Relaxed structures: WMo3O12

Shear strain was applied to WMo3O12 between [010] and [100]. The strain is the decrease of the right angle between them, in hundredths of a radian. Indices refer to the conventional cell of the ordered crystal (Pm). Only the atoms relaxed in the strained cells.

WMo3O12 (Pm), +0.75% shear strain between [010] and [100], relaxed in rev-vdW-DF2 (VASP):
16
Lattice="0.0145 3.8686 -0.0001 3.7217 0.014 0 -0.0001 -0.0274 -14.1669" pbc="T T T"
O 1.86 -0.004 -13.233
O 0.008 1.849 -12.935
Mo 0.015 3.602 -12.692
O 0.015 3.737 -11.017
O 1.869 1.81 -10.215
Mo 1.869 1.671 -8.535
O 1.876 3.787 -8.3
O 0.007 1.925 -8.02
O 1.868 1.921 -6.154
O 3.721 0.072 -5.868
Mo 3.728 2.188 -5.622
O 3.728 2.055 -3.946
O 1.86 0.115 -3.173
W 1.86 0.207 -1.464
O 1.868 2.02 -1.224
O 0 0.005 -0.936

WMo3O12 (Pm), +1.5% shear strain between [010] and [100], relaxed in rev-vdW-DF2 (VASP):
16
Lattice="0.029 3.8686 -0.0001 3.7217 0.0279 0 -0.0002 -0.0274 -14.1669" pbc="T T T"
O 1.86 0.003 -13.234
O 0.016 1.849 -12.936
Mo 0.03 3.602 -12.693
O 0.03 3.737 -11.018
O 1.877 1.817 -10.214
Mo 1.877 1.678 -8.534
O 1.892 3.794 -8.3
O 3.736 1.952 -8.02
O 1.876 1.928 -6.154
O 3.72 0.086 -5.868
Mo 3.734 2.202 -5.622
O 3.734 2.069 -3.946
O 1.859 0.121 -3.173
W 1.859 0.214 -1.465
O 1.875 2.027 -1.224
O 0 0.005 -0.936

WMo3O12 (Pm), +2.25% shear strain between [010] and [100], relaxed in rev-vdW-DF2 (VASP):
16
Lattice="0.0435 3.8686 -0.0001 3.7217 0.0419 0 -0.0003 -0.0274 -14.1669" pbc="T T T"
O 1.859 0.01 -13.234
O 0.024 1.849 -12.935
Mo 0.045 3.602 -12.693
O 0.045 3.737 -11.018
O 1.885 1.824 -10.214
Mo 1.885 1.685 -8.534
O 1.907 3.801 -8.3
O 3.743 1.966 -8.02
O 1.883 1.935 -6.155
O 3.718 0.1 -5.868
Mo 3.741 2.216 -5.622
O 3.741 2.082 -3.947
O 1.858 0.128 -3.173
W 1.859 0.221 -1.464
O 1.881 2.034 -1.224
O 0 0.005 -0.935
